Computed properties of Ni6Ga4AlIn (I4/mmm)

This crystal was built from Ni3Ga2Al (P4/mmm) by replacing 50% of the Al by In in an ordered pattern.

Structure relaxed by r2SCAN in our DFT code. Relaxed separately: the hybrid HSE06 (our DFT code) and PBEsol (our DFT code).

Computing times, on virtual CPUs of a shared AMD EPYC server
Method | k-points | One run
r2SCAN (our DFT code) | 8×8×8 | 1.9 min on 1 CPU
PBEsol (our DFT code) | 8×8×8 | 63 s on 1 CPU
r2SCAN+rVV10 (our DFT code) | 8×8×8 | 75 s on 1 CPU
HSE06 (our DFT code) | 8×8×8 | 1.7 min on 16 CPUs
One run is the wall time to compute the 12-atom cell from scratch, at fixed geometry with those k-points, plus any analysis of its bands, orbitals and charges, which differs between methods.

The properties listed below are for a state with no moment on Ni. HSE06 tends to make a metal's bands too wide and its moments too large, so a GGA is often nearer to measurement. The density of states is a broadened average over interpolated bands, and can be 20% or more from the value at the Fermi level itself.

The crystal is tetragonal (I4/mmm). Its primitive cell in POSCAR format:
Ni6Ga4AlIn
1.0
-2.9175 2.9175 0
-2.9175 -2.9175 0
2.9175 0 8.7795
In Al Ni Ga
1 1 6 4
Direct
0.25 0.75 0.5
0.75 0.25 0.5
0 0 0
0.5 0.5 0
0.1571 0.1571 0.3141
0.6571 0.6571 0.3141
0.3429 0.3429 0.6859
0.8429 0.8429 0.6859
0.0796 0.5796 0.1592
0.5817 0.0817 0.1634
0.4204 0.9204 0.8408
0.9183 0.4183 0.8366

Formation energy (eV/atom): r2SCAN gives −0.353, HSE06 gives −0.431, PBEsol gives −0.393
Volume per atom (Å³): r2SCAN gives 12.45, HSE06 gives 12.51, PBEsol gives 12.38
Bulk modulus (GPa): PBEsol gives 167
Density of states within 0.4 eV of E_F (states/eV per atom): r2SCAN gives 0.42, HSE06 gives 0.29, PBEsol gives 0.44
Shear modulus (GPa): PBEsol gives 58

It has no band gap in r2SCAN, and the states at the Fermi level are mainly Ni d. It has none in HSE06 either. mBEEF in the program VASP has no result, as its relaxation didn't settle in 14 steps.

At 0 K, r2SCAN finds no imaginary vibration at the zone centre, though the machine-learned potential PET-OMat-S finds a vibration that is very soft or unstable. Its r2SCAN energy of mixing from Ni3Ga2Al and Ni3Ga2In in the P4/mmm structure is +25 meV/atom.